Relaxed structures: Fe7Co4Ni3

A uniaxial stress strained Fe7Co4Ni3 along [001]. Positive strain is tensile. The atoms and the rest of the lattice relaxed, so that the only stress is the imposed one.

Fe7Co4Ni3 (P4/mmm), -2% uniaxial strain along [001], spin-polarized, relaxed in PBE:
{"group": "P4/mmm", "cell": {"a": 2.724, "c": 21.717}, "sites": [["Co", "2h", 0.5, 0.5, 0.0693], ["Co", "2h", 0.5, 0.5, 0.2066], ["Fe", "1a", 0, 0, 0], ["Fe", "2g", 0, 0, 0.1383], ["Fe", "2g", 0, 0, 0.2771], ["Fe", "2g", 0, 0, 0.4256], ["Ni", "1d", 0.5, 0.5, 0.5], ["Ni", "2h", 0.5, 0.5, 0.3502]]}

Fe7Co4Ni3 (P4/mmm), -1% uniaxial strain along [001], spin-polarized, relaxed in PBE:
{"group": "P4/mmm", "cell": {"a": 2.711, "c": 21.938}, "sites": [["Co", "2h", 0.5, 0.5, 0.0693], ["Co", "2h", 0.5, 0.5, 0.2064], ["Fe", "1a", 0, 0, 0], ["Fe", "2g", 0, 0, 0.1382], ["Fe", "2g", 0, 0, 0.2769], ["Fe", "2g", 0, 0, 0.4256], ["Ni", "1d", 0.5, 0.5, 0.5], ["Ni", "2h", 0.5, 0.5, 0.3502]]}

Fe7Co4Ni3 (P4/mmm), +1% uniaxial strain along [001], spin-polarized, relaxed in PBE:
{"group": "P4/mmm", "cell": {"a": 2.684, "c": 22.382}, "sites": [["Co", "2h", 0.5, 0.5, 0.0694], ["Co", "2h", 0.5, 0.5, 0.2064], ["Fe", "1a", 0, 0, 0], ["Fe", "2g", 0, 0, 0.1382], ["Fe", "2g", 0, 0, 0.277], ["Fe", "2g", 0, 0, 0.4257], ["Ni", "1d", 0.5, 0.5, 0.5], ["Ni", "2h", 0.5, 0.5, 0.3505]]}

Fe7Co4Ni3 (P4/mmm), +2% uniaxial strain along [001], spin-polarized, relaxed in PBE:
{"group": "P4/mmm", "cell": {"a": 2.67, "c": 22.603}, "sites": [["Co", "2h", 0.5, 0.5, 0.0694], ["Co", "2h", 0.5, 0.5, 0.2066], ["Fe", "1a", 0, 0, 0], ["Fe", "2g", 0, 0, 0.1383], ["Fe", "2g", 0, 0, 0.2772], ["Fe", "2g", 0, 0, 0.4258], ["Ni", "1d", 0.5, 0.5, 0.5], ["Ni", "2h", 0.5, 0.5, 0.3508]]}

Fe7Co4Ni3 (P4/mmm), +2% uniaxial strain along [001], other dimensions held, spin-polarized, relaxed in PBE:
{"group": "P4/mmm", "cell": {"a": 2.697, "c": 22.603}, "sites": [["Co", "2h", 0.5, 0.5, 0.0692], ["Co", "2h", 0.5, 0.5, 0.2059], ["Fe", "1a", 0, 0, 0], ["Fe", "2g", 0, 0, 0.1379], ["Fe", "2g", 0, 0, 0.2764], ["Fe", "2g", 0, 0, 0.4255], ["Ni", "1d", 0.5, 0.5, 0.5], ["Ni", "2h", 0.5, 0.5, 0.3501]]}
